Relaxed structures: PbGeCSi

Films of PbGeCSi with (11-20) faces were cut to different thicknesses. Each has the bulk's composition, and bare surfaces. Indices refer to the conventional cell of the ordered crystal (R3m). The in-plane lattice was held at the bulk's, and all atoms relaxed.

PbGeCSi (R3m), relaxed in PBEsol (Quantum ESPRESSO):
{"group": "R3m", "cell": {"a": 3.821, "c": 18.72}, "sites": [["C", "3a", 0, 0, 0.1132], ["Ge", "3a", 0, 0, 0.6342], ["Pb", "3a", 0, 0, 0.4892], ["Si", "3a", 0, 0, 0.0134]]}

The (11-20) surface of PbGeCSi (R3m), 3.8 Å film, relaxed in PBEsol (Quantum ESPRESSO):
8
Lattice="6.6188 -0.0012 0 -2.2053 6.2408 0 0 0 14.9078" pbc="T T F"
Ge 5.512 1.11 5.992
C 0.715 3.83 6.733
Pb 1.253 5.933 7.144
Si -0.859 3.167 7.249
Si 0.244 0.046 7.659
Pb 2.356 2.812 7.764
C 1.817 0.71 8.175
Ge 4.409 4.23 8.916

The (11-20) surface of PbGeCSi (R3m), 5.7 Å film, relaxed in PBEsol (Quantum ESPRESSO):
12
Lattice="6.6188 -0.0012 0 -2.2053 6.2408 0 0 0 16.8156" pbc="T T F"
Ge 5.914 0.561 6.077
Pb 3.084 0.008 6.543
Si -0.734 2.905 6.696
C 0.637 4.009 6.71
Si 0.131 0.319 8.408
C 1.905 0.837 8.408
Pb 2.017 3.179 8.408
Ge 4.623 4.096 8.408
Si -0.734 2.905 10.12
C 0.637 4.009 10.106
Pb 3.084 0.008 10.273
Ge 5.914 0.561 10.739

The (11-20) surface of PbGeCSi (R3m), 7.6 Å film, relaxed in PBEsol (Quantum ESPRESSO):
16
Lattice="6.6188 -0.0012 0 -2.2053 6.2408 0 0 0 18.7234" pbc="T T F"
Ge 5.927 0.243 6.012
Pb 0.599 6.229 6.282
Si -0.638 2.508 6.578
C 0.081 4.025 7.135
Si 0.353 0.377 8.277
C 2.101 0.962 8.301
Ge 4.974 4.153 8.306
Pb 2.05 3.342 8.425
Pb 3.153 0.222 10.298
Ge 6.077 1.032 10.417
Si -0.75 3.498 10.447
C 0.998 4.082 10.422
C 1.183 0.905 11.589
Si -1.74 5.628 12.145
Pb 1.701 3.108 12.441
Ge 4.825 3.363 12.711
